Relaxed structures: WMoN2

In WMoN2, every W atom was replaced by V, Cr or Nb. Each began in the structure of WMoN2, and the atoms and the lattice relaxed within its symmetry.

CrMoN2 (Pmm2), relaxed in PBEsol (VASP):
{"group": "Pmm2", "cell": {"a": 2.707, "b": 2.767, "c": 4.763}, "sites": [["Cr", "1c", 0.5, 0, 0.0041], ["Mo", "1d", 0.5, 0.5, 0.4963], ["N", "1a", 0, 0, 0.6774], ["N", "1b", 0, 0.5, 0.1555]]}

CrMoN2 (Pmm2), held on the lattice of WMoN2, spin-polarized, relaxed in PBEsol (VASP):
{"group": "Pmm2", "cell": {"a": 2.845, "b": 2.855, "c": 4.933}, "sites": [["Cr", "1b", 0, 0.5, 0.9926], ["Mo", "1d", 0.5, 0.5, 0.5057], ["N", "1a", 0, 0, 0.3301], ["N", "1c", 0.5, 0, 0.8383]]}
